Relaxed structures: SnO

Biaxial strain was applied to SnO in the (001) plane. Positive strain is tensile. The atoms and the rest of the lattice relaxed, so that the only stress is the imposed one.

SnO (P4/nmm), -2% biaxial strain in the (001) plane, relaxed in rVV10 (our DFT code):
{"group": "P4/nmm", "origin": 2, "cell": {"a": 3.812, "c": 5.048}, "sites": [["O", "2b", 0.25, 0.75, 0.5], ["Sn", "2c", 0.25, 0.25, 0.7359]]}

SnO (P4/nmm), -2% biaxial strain in the (001) plane, relaxed in LDA (VASP):
{"group": "P4/nmm", "origin": 2, "cell": {"a": 3.692, "c": 4.697}, "sites": [["O", "2b", 0.25, 0.75, 0.5], ["Sn", "2c", 0.25, 0.25, 0.7509]]}

SnO (P4/nmm), -1% biaxial strain in the (001) plane, relaxed in rVV10 (our DFT code):
{"group": "P4/nmm", "origin": 2, "cell": {"a": 3.851, "c": 4.996}, "sites": [["O", "2b", 0.25, 0.75, 0.5], ["Sn", "2c", 0.25, 0.25, 0.7358]]}

SnO (P4/nmm), -1% biaxial strain in the (001) plane, relaxed in LDA (VASP):
{"group": "P4/nmm", "origin": 2, "cell": {"a": 3.73, "c": 4.674}, "sites": [["O", "2b", 0.25, 0.75, 0.5], ["Sn", "2c", 0.25, 0.25, 0.7491]]}

SnO (P4/nmm), +1% biaxial strain in the (001) plane, relaxed in rVV10 (our DFT code):
{"group": "P4/nmm", "origin": 2, "cell": {"a": 3.929, "c": 4.898}, "sites": [["O", "2b", 0.25, 0.75, 0.5], ["Sn", "2c", 0.25, 0.25, 0.735]]}

SnO (P4/nmm), +1% biaxial strain in the (001) plane, relaxed in LDA (VASP):
{"group": "P4/nmm", "origin": 2, "cell": {"a": 3.805, "c": 4.611}, "sites": [["O", "2b", 0.25, 0.75, 0.5], ["Sn", "2c", 0.25, 0.25, 0.7464]]}

SnO (P4/nmm), +2% biaxial strain in the (001) plane, relaxed in rVV10 (our DFT code):
{"group": "P4/nmm", "origin": 2, "cell": {"a": 3.968, "c": 4.851}, "sites": [["O", "2b", 0.25, 0.75, 0.5], ["Sn", "2c", 0.25, 0.25, 0.7344]]}

SnO (P4/nmm), +2% biaxial strain in the (001) plane, relaxed in LDA (VASP):
{"group": "P4/nmm", "origin": 2, "cell": {"a": 3.843, "c": 4.573}, "sites": [["O", "2b", 0.25, 0.75, 0.5], ["Sn", "2c", 0.25, 0.25, 0.7454]]}

SnO (P4/nmm), +2% biaxial strain in the (001) plane, relaxed in r2SCAN+rVV10 (our DFT code):
{"group": "P4/nmm", "origin": 2, "cell": {"a": 3.869, "c": 4.695}, "sites": [["O", "2b", 0.25, 0.75, 0.5], ["Sn", "2c", 0.25, 0.25, 0.7385]]}

SnO (P4/nmm), +2% biaxial strain in the (001) plane, other dimensions held, relaxed in rVV10 (our DFT code):
{"group": "P4/nmm", "origin": 2, "cell": {"a": 3.968, "c": 4.946}, "sites": [["O", "2b", 0.25, 0.75, 0.5], ["Sn", "2c", 0.25, 0.25, 0.7307]]}

SnO (P4/nmm), +2% biaxial strain in the (001) plane, other dimensions held, relaxed in LDA (VASP):
{"group": "P4/nmm", "origin": 2, "cell": {"a": 3.843, "c": 4.644}, "sites": [["O", "2b", 0.25, 0.75, 0.5], ["Sn", "2c", 0.25, 0.25, 0.7423]]}
